Relaxed structures: BaMg2MnSe4

One point defect at a time was put into BaMg2MnSe4: Mg vacancy; Se vacancy (next to 3 Mg and 1 Mn); Kr interstitial. The perfect cell has 32 atoms. Its lattice was held, and the atoms relaxed.

BaMg2MnSe4 (Cmcm), spin-polarized, relaxed in r2SCAN:
{"group": "Cmcm", "cell": {"a": 4.124, "b": 13.859, "c": 13.899}, "sites": [["Ba", "4c", 0, 0.121, 0.75], ["Mg", "8f", 0, 0.3748, 0.5497], ["Mn", "4c", 0, 0.1563, 0.25], ["Se", "4a", 0, 0, 0], ["Se", "4c", 0, 0.4434, 0.75], ["Se", "8f", 0, 0.2591, 0.1068]]}

BaMg2MnSe4 (started in Cmcm), spin-polarized, relaxed in PBEsol (doubtful: it relaxed to a cell whose proportions differ from the given one's by over 8%):
{"group": "P2_1/m", "cell": {"a": 4.086, "b": 13.634, "c": 7.146, "beta": 106.61}, "sites": [["Ba", "2e", 0.1209, 0.75, 0.7418], ["Mg", "4f", 0.3757, 0.5529, 0.2514], ["Mn", "2e", 0.1568, 0.25, 0.8134], ["Se", "2c", 0, 0, 0.5], ["Se", "2e", 0.4432, 0.75, 0.3865], ["Se", "4f", 0.2598, 0.1069, 0.0196]]}

A neutral Mg vacancy in BaMg2MnSe4 (Cmcm), 32-atom cell, spin-polarized, relaxed in r2SCAN:
31
Lattice="-2.0621 6.9296 0 8.2485 0 0 -4.1243 0 -13.8994" pbc="T T T"
Mg 0.005 5.076 -13.259
Se -1.937 3.051 -12.335
Se 1.923 3.108 -12.313
Mn -2.134 4.768 -10.668
Mn 2.108 4.795 -10.631
Se -0.019 6.096 -10.508
Ba 4.103 1.698 -10.291
Se -4.129 6.153 -10.273
Ba 0.003 1.673 -10.103
Se -2.07 3.562 -8.422
Se 2.056 3.574 -8.404
Mg -0.015 5.356 -7.708
Mg 4.13 5.351 -7.658
Se 4.088 0.228 -7.091
Se 0.034 0.211 -7.034
Mg -2.102 1.896 -6.342
Mg 2.091 1.897 -6.317
Se 0.005 3.783 -5.353
Se 4.128 3.79 -5.372
Se 6.204 0.825 -3.78
Se 2.055 0.827 -3.633
Mn 0.001 2.145 -3.588
Mn 4.136 2.161 -3.544
Ba 2.078 5.253 -3.179
Ba -2.059 5.254 -3.142
Se 0.026 3.29 -1.52
Se 4.135 3.382 -1.459
Mg 6.192 1.576 -0.579
Mg 2.071 1.338 -0.459
Se 2.197 6.761 -0.236
Se 6.066 6.789 -0.128

A neutral Mg vacancy in BaMg2MnSe4 (Cmcm), 32-atom cell, spin-polarized, relaxed in PBEsol (doubtful: it relaxed to a cell whose proportions differ from the given one's by over 8%):
31
Lattice="-2.0432 6.8479 0 8.1728 0 0 -4.0864 0 -13.6344" pbc="T T T"
Mg -0.005 5.011 -12.955
Se -1.932 3.035 -12.111
Se 1.915 3.07 -12.096
Mn -2.101 4.711 -10.464
Mn 2.08 4.728 -10.442
Se -0.015 6.016 -10.293
Se -4.092 6.058 -10.163
Ba 4.072 1.674 -10.128
Ba -0.002 1.645 -9.941
Se -2.059 3.523 -8.279
Se 2.044 3.53 -8.265
Mg -0.01 5.302 -7.575
Mg 4.087 5.319 -7.551
Se 0.027 0.21 -6.884
Se 4.057 0.224 -6.938
Mg -2.07 1.882 -6.181
Mg 2.067 1.884 -6.155
Se 4.096 3.749 -5.261
Se -0.005 3.734 -5.242
Se 6.151 0.835 -3.621
Se 2.033 0.83 -3.504
Mn 0.006 2.128 -3.494
Mn 4.095 2.134 -3.481
Ba -2.041 5.185 -3.06
Ba 2.057 5.196 -3.131
Se 0.042 3.274 -1.471
Se 4.073 3.328 -1.432
Mg 6.141 1.516 -0.644
Mg 2.052 1.34 -0.538
Se 2.16 6.66 -0.211
Se 6.03 6.69 -0.095

A neutral Se vacancy (next to 3 Mg and 1 Mn) in BaMg2MnSe4 (Cmcm), 32-atom cell, spin-polarized, relaxed in r2SCAN:
31
Lattice="-2.0621 6.9296 0 8.2485 0 0 -4.1243 0 -13.8994" pbc="T T T"
Se 0.045 0.147 -13.88
Mg -0.001 5.227 -13.464
Mg -4.121 5.37 -13.195
Se 1.989 3.523 -12.456
Se -1.988 3.505 -12.439
Ba 4.1 1.654 -10.757
Ba 0.025 1.666 -10.591
Se -4.11 6.17 -10.605
Mn 2.11 4.772 -10.299
Mn -2.093 4.739 -10.237
Se 0.007 6.116 -10.079
Se -2.132 2.986 -8.464
Se 2.176 3.242 -8.339
Mg 0.219 5.166 -7.537
Mg 4.339 4.146 -6.804
Se -2.131 6.527 -6.764
Se 3.977 0.059 -6.572
Mg -1.921 1.364 -6.322
Mg 1.756 1.496 -6.253
Se -0.037 3.481 -5.505
Mn 4.126 2.487 -4.16
Se 6.106 0.955 -3.507
Ba -2.041 5.423 -3.511
Ba 2.015 5.393 -3.545
Se 2.113 1.009 -3.412
Mn -0.031 2.253 -3.374
Se 4.129 3.657 -1.756
Se -0.01 3.807 -1.494
Mg 2.142 1.927 -0.77
Mg 6.109 1.905 -0.771
Se -0.058 0.171 -0.063

A neutral Se vacancy (next to 3 Mg and 1 Mn) in BaMg2MnSe4 (Cmcm), 32-atom cell, spin-polarized, relaxed in PBEsol (doubtful: it relaxed to a cell whose proportions differ from the given one's by over 8%):
31
Lattice="-2.0432 6.8479 0 8.1728 0 0 -4.0864 0 -13.6344" pbc="T T T"
Se 0.034 0.157 -13.611
Mg 0.003 5.217 -13.045
Mg -4.088 5.32 -12.906
Se -1.994 3.456 -12.198
Se 2.002 3.47 -12.21
Ba 4.075 1.641 -10.494
Ba 0.021 1.653 -10.39
Se -4.081 6.104 -10.322
Mn -2.09 4.69 -10.064
Mn 2.1 4.7 -10.088
Se 0.005 6.026 -10.083
Se -2.076 3.029 -8.283
Se 2.135 3.157 -8.204
Mg 0.12 5.041 -7.496
Se -2.101 6.455 -6.663
Mg 4.23 4.18 -6.62
Se 1.942 6.815 -6.546
Mg -1.915 1.375 -6.186
Mg 1.792 1.451 -6.108
Se -0.049 3.448 -5.384
Mn 4.104 2.479 -3.998
Se 6.042 0.936 -3.45
Ba 1.994 5.307 -3.507
Se 2.118 1.001 -3.381
Ba -2.007 5.369 -3.431
Mn -0.026 2.207 -3.312
Se 4.091 3.635 -1.715
Se -0.001 3.754 -1.473
Mg 2.101 1.889 -0.761
Mg 6.069 1.88 -0.782
Se -0.034 0.166 -0.082

A neutral Kr interstitial in BaMg2MnSe4 (Cmcm), 32-atom cell, spin-polarized, relaxed in r2SCAN:
33
Lattice="-2.0621 6.9296 0 8.2485 0 0 -4.1243 0 -13.8994" pbc="T T T"
Se -0.057 0.191 -13.712
Se 3.914 0.537 -13.528
Mg -3.841 5.17 -13.11
Mg -0.145 5.415 -13.019
Se 2.067 3.694 -12.754
Se -1.979 3.519 -12.375
Ba 0.024 1.737 -10.668
Ba 4.145 1.81 -10.602
Mn 2.064 4.87 -10.631
Se -4.166 6.243 -10.613
Se 0.054 6.251 -10.42
Mn -2.065 4.984 -10.299
Se 2.076 3.332 -8.74
Se -2.052 3.304 -8.562
Mg 0.067 4.991 -7.812
Mg 4.08 5.062 -7.814
Se -0.089 0.085 -7.744
Se 2.035 6.705 -7.007
Mg 2.051 1.585 -6.698
Mg -2.026 1.667 -6.482
Se 3.983 3.193 -5.787
Se 0.17 3.139 -5.743
Kr -2.008 5.438 -4.982
Ba 2.078 5.236 -3.956
Mn 4.109 2.21 -3.557
Mn 0.03 2.17 -3.507
Se 6.169 0.815 -3.311
Se 2.101 0.755 -3.19
Ba -2.049 5.629 -1.962
Se 0.297 3.746 -1.617
Se 3.931 3.656 -1.564
Mg 5.972 1.825 -0.762
Mg 2.056 1.91 -0.708

A neutral Kr interstitial in BaMg2MnSe4 (Cmcm), 32-atom cell, spin-polarized, relaxed in PBEsol:
33
Lattice="-2.0432 6.8479 0 8.1728 0 0 -4.0864 0 -13.6344" pbc="T T T"
Se 0.004 0.193 -13.52
Se 4.016 0.44 -13.228
Mg -3.896 5.226 -12.832
Mg -0.158 5.279 -12.781
Se 2.048 3.59 -12.473
Se -2.041 3.486 -12.135
Ba 0.022 1.743 -10.508
Mn 2.05 4.814 -10.412
Ba 4.098 1.796 -10.332
Se -4.124 6.189 -10.332
Se 0.052 6.185 -10.25
Mn -2.041 4.916 -10.091
Se 2.026 3.3 -8.547
Se -2.024 3.26 -8.368
Mg 0.047 4.998 -7.698
Mg 4.044 5.018 -7.709
Se -0.038 0.137 -7.646
Se 2.055 6.648 -6.855
Mg 2.03 1.524 -6.466
Mg -2.022 1.617 -6.252
Se 0.165 3.149 -5.625
Se 3.927 3.183 -5.646
Kr -2.012 5.386 -4.969
Ba 2.036 5.155 -3.849
Mn 0.026 2.145 -3.464
Mn 4.074 2.189 -3.468
Se 6.116 0.797 -3.345
Se 2.072 0.748 -3.231
Ba -2.051 5.55 -1.99
Se 0.222 3.63 -1.557
Se 3.862 3.622 -1.522
Mg 6.058 1.824 -0.804
Mg 2.047 1.831 -0.699
